Relaxed structures: PdAl

Shear strain was applied to PdAl between [110] and [001]. The strain is the decrease of the right angle between them, in hundredths of a radian. Only the atoms relaxed in the strained cells.

PdAl (P213), relaxed in AM05 (VASP):
{"group": "P2_13", "cell": {"a": 4.847}, "sites": [["Al", "4a", 0.0945, 0.5945, 0.9055], ["Pd", "4a", 0.1023, 0.1023, 0.1023]]}

PdAl (P213), +0.75% shear strain between [110] and [001], relaxed in r2SCAN (our DFT code):
8
Lattice="-3.4396 -0.0129 -3.4396 -3.4396 -0.0129 3.4396 0.0182 4.8644 0" pbc="T T T"
Al -3.43 2.877 -2.788
Pd -5.152 1.915 -1.018
Pd -3.423 4.356 -0.703
Pd -0.699 0.494 0.001
Al -2.783 1.962 -0.001
Al -5.159 0.443 1.071
Pd -4.444 2.913 1.72
Al -2.355 4.396 1.718

PdAl (P213), +0.75% shear strain between [110] and [001], relaxed in PBEsol (our DFT code):
8
Lattice="-3.4296 -0.0129 -3.4296 -3.4296 -0.0129 3.4296 0.0182 4.8502 0" pbc="T T T"
Al -3.42 2.868 -2.781
Pd -5.136 1.908 -1.013
Pd -3.412 4.342 -0.704
Pd -0.7 0.494 0.001
Al -2.776 1.957 -0.001
Al -5.144 0.44 1.069
Pd -4.429 2.906 1.716
Al -2.346 4.384 1.714

PdAl (P213), +0.75% shear strain between [110] and [001], relaxed in HSE06 (our DFT code):
8
Lattice="-3.4392 -0.0129 -3.4392 -3.4392 -0.0129 3.4392 0.0182 4.8637 0" pbc="T T T"
Al -3.429 2.873 -2.794
Pd -5.151 1.908 -1.009
Pd -3.422 4.349 -0.712
Pd -0.709 0.5 0.001
Al -2.789 1.966 -0.001
Al -5.158 0.438 1.076
Pd -4.435 2.919 1.72
Al -2.348 4.399 1.719

PdAl (P213), +0.75% shear strain between [110] and [001], relaxed in HSE12s (our DFT code):
8
Lattice="-3.4339 -0.0129 -3.4339 -3.4339 -0.0129 3.4339 0.0182 4.8563 0" pbc="T T T"
Al -3.424 2.868 -2.79
Pd -5.143 1.906 -1.007
Pd -3.417 4.342 -0.711
Pd -0.707 0.499 0.001
Al -2.785 1.963 -0.001
Al -5.15 0.436 1.075
Pd -4.428 2.914 1.718
Al -2.344 4.393 1.716

PdAl (P213), +1.5% shear strain between [110] and [001], relaxed in r2SCAN (our DFT code):
8
Lattice="-3.4396 -0.0258 -3.4396 -3.4396 -0.0258 3.4396 0.0365 4.8644 0" pbc="T T T"
Al -3.421 2.862 -2.786
Pd -5.144 1.895 -1.018
Pd -3.405 4.344 -0.704
Pd -0.696 0.49 0.001
Al -2.776 1.951 -0.003
Al -5.158 0.425 1.072
Pd -4.432 2.897 1.721
Al -2.339 4.387 1.717

PdAl (P213), +1.5% shear strain between [110] and [001], relaxed in HSE06 (our DFT code):
8
Lattice="-3.4392 -0.0258 -3.4392 -3.4392 -0.0258 3.4392 0.0365 4.8637 0" pbc="T T T"
Al -3.419 2.859 -2.793
Pd -5.143 1.888 -1.009
Pd -3.405 4.337 -0.713
Pd -0.706 0.497 0.001
Al -2.782 1.956 -0.002
Al -5.157 0.419 1.077
Pd -4.423 2.902 1.721
Al -2.333 4.39 1.718

PdAl (P213), +1.5% shear strain between [110] and [001], relaxed in HSE12s (our DFT code):
8
Lattice="-3.4339 -0.0258 -3.4339 -3.4339 -0.0258 3.4339 0.0364 4.8563 0" pbc="T T T"
Al -3.414 2.854 -2.789
Pd -5.135 1.886 -1.008
Pd -3.4 4.33 -0.711
Pd -0.704 0.496 0.001
Al -2.779 1.953 -0.002
Al -5.149 0.418 1.076
Pd -4.416 2.897 1.718
Al -2.329 4.384 1.715

PdAl (P213), +2.25% shear strain between [110] and [001], relaxed in r2SCAN (our DFT code):
8
Lattice="-3.4396 -0.0387 -3.4396 -3.4396 -0.0387 3.4396 0.0547 4.8644 0" pbc="T T T"
Al -3.411 2.847 -2.785
Pd -5.136 1.875 -1.019
Pd -3.388 4.332 -0.704
Pd -0.692 0.487 0.002
Al -2.77 1.94 -0.004
Al -5.157 0.408 1.073
Pd -4.42 2.88 1.722
Al -2.323 4.379 1.716

PdAl (P213), +2.25% shear strain between [110] and [001], relaxed in PBEsol (our DFT code):
8
Lattice="-3.4296 -0.0386 -3.4296 -3.4296 -0.0386 3.4296 0.0546 4.8502 0" pbc="T T T"
Al -3.401 2.839 -2.779
Pd -5.121 1.867 -1.014
Pd -3.378 4.318 -0.705
Pd -0.693 0.488 0.002
Al -2.764 1.936 -0.004
Al -5.142 0.404 1.071
Pd -4.405 2.873 1.717
Al -2.315 4.366 1.711

PdAl (P213), +2.25% shear strain between [110] and [001], relaxed in AM05 (VASP):
8
Lattice="-3.4272 -0.0386 -3.4272 -3.4272 -0.0386 3.4272 0.0545 4.8468 0" pbc="T T T"
Al -3.399 2.837 -2.775
Pd -5.117 1.867 -1.015
Pd -3.375 4.316 -0.703
Pd -0.691 0.486 0.002
Al -2.76 1.934 -0.004
Al -5.138 0.405 1.069
Pd -4.403 2.87 1.716
Al -2.315 4.363 1.71

PdAl (P213), +2.25% shear strain between [110] and [001], relaxed in HSE06 (our DFT code):
8
Lattice="-3.4392 -0.0387 -3.4392 -3.4392 -0.0387 3.4392 0.0547 4.8637 0" pbc="T T T"
Al -3.41 2.845 -2.792
Pd -5.135 1.868 -1.01
Pd -3.387 4.325 -0.714
Pd -0.702 0.494 0.002
Al -2.776 1.945 -0.003
Al -5.156 0.401 1.078
Pd -4.411 2.885 1.722
Al -2.317 4.381 1.717

PdAl (P213), +2.25% shear strain between [110] and [001], relaxed in HSE12s (our DFT code):
8
Lattice="-3.4339 -0.0386 -3.4339 -3.4339 -0.0386 3.4339 0.0546 4.8563 0" pbc="T T T"
Al -3.405 2.84 -2.788
Pd -5.127 1.866 -1.009
Pd -3.383 4.319 -0.712
Pd -0.7 0.493 0.002
Al -2.772 1.942 -0.003
Al -5.148 0.401 1.077
Pd -4.404 2.881 1.719
Al -2.313 4.375 1.714
